Relaxed structures: Li4Cd2PbSn

In Li4Cd2PbSn, every Cd atom was replaced by Mg, Zn or In. Each began in the structure of Li4Cd2PbSn, and the atoms and the lattice relaxed within its symmetry.

Li4In2PbSn (R-3m), held on the lattice of Li4Cd2PbSn, relaxed in PBE (GPAW):
{"group": "R-3m", "cell": {"a": 4.8, "c": 23.539}, "sites": [["In", "6c", 0, 0, 0.249], ["Li", "6c", 0, 0, 0.1258], ["Li", "6c", 0, 0, 0.3762], ["Pb", "3a", 0, 0, 0], ["Sn", "3b", 0, 0, 0.5]]}
